Relaxed structures: Mo2S2SeTe

One point defect at a time was put into strained Mo2S2SeTe: Se-on-S antisite (site 1 of 2); S-on-Se antisite. The perfect cell has 24 atoms. Its lattice was held, and the atoms relaxed.

Mo2S2SeTe (P3m1), under -3% of biaxial strain in the (0001) plane, relaxed in PBE+D3(BJ) (VASP):
{"group": "P3m1", "cell": {"a": 3.166, "c": 12.725}, "sites": [["Mo", "1a", 0, 0, 0.7341], ["Mo", "1b", "1/3", "2/3", 0.249], ["S", "1a", 0, 0, 0.1276], ["S", "1b", "1/3", "2/3", 0.614], ["Se", "1a", 0, 0, 0.3852], ["Te", "1b", "1/3", "2/3", 0.8902]]}

A neutral Se-on-S antisite (site 1 of 2) in Mo2S2SeTe (P3m1), under -3% of biaxial strain in the (0001) plane, 24-atom cell, relaxed in PBE+D3(BJ) (VASP):
{"group": "P3m1", "cell": {"a": 6.332, "c": 12.725}, "sites": [["Mo", "1a", 0, 0, 0.2485], ["Mo", "1c", "2/3", "1/3", 0.7361], ["Mo", "3d", 0.1682, 0.3365, 0.7361], ["Mo", "3d", 0.5001, 0.0002, 0.2479], ["S", "1c", "2/3", "1/3", 0.1267], ["S", "3d", 0.1664, 0.3329, 0.1269], ["S", "3d", 0.5001, 0.0002, 0.616], ["Se", "1a", 0, 0, 0.6034], ["Se", "1c", "2/3", "1/3", 0.3844], ["Se", "3d", 0.1673, 0.3346, 0.3841], ["Te", "1a", 0, 0, 0.89], ["Te", "3d", 0.5002, 0.0003, 0.8926]]}

A neutral S-on-Se antisite in Mo2S2SeTe (P3m1), under -3% of biaxial strain in the (0001) plane, 24-atom cell, relaxed in PBE+D3(BJ) (VASP):
{"group": "P3m1", "cell": {"a": 6.332, "c": 12.725}, "sites": [["Mo", "1b", "1/3", "2/3", 0.7339], ["Mo", "1c", "2/3", "1/3", 0.2504], ["Mo", "3d", 0.1679, 0.3359, 0.2505], ["Mo", "3d", 0.3331, 0.1665, 0.7337], ["S", "1b", "1/3", "2/3", 0.1272], ["S", "1b", "1/3", "2/3", 0.3732], ["S", "1c", "2/3", "1/3", 0.6138], ["S", "3d", 0.167, 0.334, 0.6136], ["S", "3d", 0.333, 0.1665, 0.1294], ["Se", "3d", 0.3333, 0.1666, 0.3867], ["Te", "1c", "2/3", "1/3", 0.8898], ["Te", "3d", 0.1666, 0.3332, 0.89]]}
